Na2Li3VO5 (C2/c)

The starting structure is that of Li5NbO5 (C2/c), with Nb replaced by V, and the Li on one of its sites replaced by Na.

Method
VASP relaxed the atoms and the lattice in PBE+U, with PBE PAW potentials (Li_sv, O, Na_pv, V_pv), a 520 eV cutoff, Gaussian smearing of 0.05 eV, U = 3.25 eV on V d and 5×5×3 k-points along the computed cell's own vectors. r2SCAN was run once at that geometry, with no U, from the same starting spins. The spins are collinear and spin–orbit coupling is left out, so no moment has an orbital part. An atom's moment is the part within a sphere round it, so the atoms' moments needn't add up to the cell's.

Computing times, on virtual CPUs of a shared Intel Xeon server
Method | k-points | Work | Runs | Total CPU time
PBE+U (VASP) | 5×5×3 | 1 cell of 22 atoms, relaxed | 4 | 62 min
r2SCAN (VASP) | 5×5×3 | 1 cell of 22 atoms, fixed geometry | 1 | 45 min
A total includes any relaxation, mostly from another method's geometry, and further runs for band edges, spin states, other properties or references, whose cells and meshes can differ.

The PBE+U formation energy is against the pure elements, each relaxed by the same method but with no U on V. It includes the fitted corrections of Wang et al. (2021) that the Materials Project uses: −0.687 eV for each O and −1.700 eV for each V. In a test on known compounds, such values lay typically 0.05 eV per atom from measured enthalpies, and over 0.18 in one case of ten. It doesn't show whether the crystal is stable against other compounds.

Results
Property | Method and value
Net spin moment of the 22-atom cell | PBE+U gives 0.00 μB, r2SCAN gives 0.00 μB
Formation energy | PBE+U gives −2.211 eV/atom
Volume | PBE+U gives 11.49 Å³ per atom

In PBE+U the state given has no atom with a moment of 0.1 μB or more, and a gap at the computed k-points. Its spins started with sizes of 3 μB on V. The crystal was first relaxed from a start with parallel spins, and one other pattern of signs was then tried at that geometry. That ended with much the same moments as the first. An order that wasn't tried may lie lower. The relaxation kept the symmetry of the atoms and their starting spins. Any distortions of under 0.02 Å were then averaged out.

Structure
The crystal is monoclinic (C2/c). Its 22-atom cell in POSCAR format:
Na2Li3VO5
1.0
2.8809 -4.8871 0.0567
2.8809 4.8871 0.0567
-2.111 0 8.9331
Li O Na V
6 10 4 2
Direct
0.0555 0.7136 0.4512
0.3298 0.6702 0.25
0.7136 0.0555 0.9512
0.2864 0.9445 0.0488
0.6702 0.3298 0.75
0.9445 0.2864 0.5488
0.9934 0.3194 0.1154
0.164 0.4217 0.3976
0.3194 0.9934 0.6154
0.4217 0.164 0.8976
0.0871 0.9129 0.25
0.9129 0.0871 0.75
0.5783 0.836 0.1024
0.6806 0.0066 0.3846
0.836 0.5783 0.6024
0.0066 0.6806 0.8846
0.7587 0.5451 0.0691
0.5451 0.7587 0.5691
0.4549 0.2413 0.4309
0.2413 0.4549 0.9309
0.905 0.095 0.25
0.095 0.905 0.75

Spin moments in μB, in the same order of atoms:
PBE+U: 0.00 0.00 0.00 0.00 0.00 0.00 0.00 0.00 0.00 0.00 0.00 0.00 0.00 0.00 0.00 0.00 0.00 0.00 0.00 0.00 0.00 0.00
r2SCAN: 0.00 0.00 0.00 0.00 0.00 0.00 0.00 0.00 0.00 0.00 0.00 0.00 0.00 0.00 0.00 0.00 0.00 0.00 0.00 0.00 0.00 0.00